Relaxed structures: RhAl

Hydrostatic pressure was applied to RhAl. The atoms and the lattice relaxed at each pressure.

RhAl (Pm-3m), relaxed in rSCAN (GPAW):
{"group": "Pm-3m", "cell": {"a": 2.987}, "sites": [["Al", "1a", 0, 0, 0], ["Rh", "1b", 0.5, 0.5, 0.5]]}

RhAl (Pm-3m), at 5 GPa, relaxed in r2SCAN (VASP):
{"group": "Pm-3m", "cell": {"a": 2.956}, "sites": [["Al", "1a", 0, 0, 0], ["Rh", "1b", 0.5, 0.5, 0.5]]}

RhAl (Pm-3m), at 5 GPa, relaxed in PBEsol (GPAW):
{"group": "Pm-3m", "cell": {"a": 2.96}, "sites": [["Al", "1a", 0, 0, 0], ["Rh", "1b", 0.5, 0.5, 0.5]]}

RhAl (Pm-3m), at 5 GPa, relaxed in rSCAN (GPAW):
{"group": "Pm-3m", "cell": {"a": 2.964}, "sites": [["Al", "1a", 0, 0, 0], ["Rh", "1b", 0.5, 0.5, 0.5]]}

RhAl (Pm-3m), at 10 GPa, relaxed in r2SCAN (VASP):
{"group": "Pm-3m", "cell": {"a": 2.936}, "sites": [["Al", "1a", 0, 0, 0], ["Rh", "1b", 0.5, 0.5, 0.5]]}

RhAl (Pm-3m), at 10 GPa, relaxed in PBEsol (GPAW):
{"group": "Pm-3m", "cell": {"a": 2.939}, "sites": [["Al", "1a", 0, 0, 0], ["Rh", "1b", 0.5, 0.5, 0.5]]}

RhAl (Pm-3m), at 10 GPa, relaxed in rSCAN (GPAW):
{"group": "Pm-3m", "cell": {"a": 2.944}, "sites": [["Al", "1a", 0, 0, 0], ["Rh", "1b", 0.5, 0.5, 0.5]]}

RhAl (Pm-3m), at 15 GPa, relaxed in r2SCAN (VASP):
{"group": "Pm-3m", "cell": {"a": 2.918}, "sites": [["Al", "1a", 0, 0, 0], ["Rh", "1b", 0.5, 0.5, 0.5]]}

RhAl (Pm-3m), at 15 GPa, relaxed in PBEsol (GPAW):
{"group": "Pm-3m", "cell": {"a": 2.921}, "sites": [["Al", "1a", 0, 0, 0], ["Rh", "1b", 0.5, 0.5, 0.5]]}

RhAl (Pm-3m), at 15 GPa, relaxed in rSCAN (GPAW):
{"group": "Pm-3m", "cell": {"a": 2.925}, "sites": [["Al", "1a", 0, 0, 0], ["Rh", "1b", 0.5, 0.5, 0.5]]}
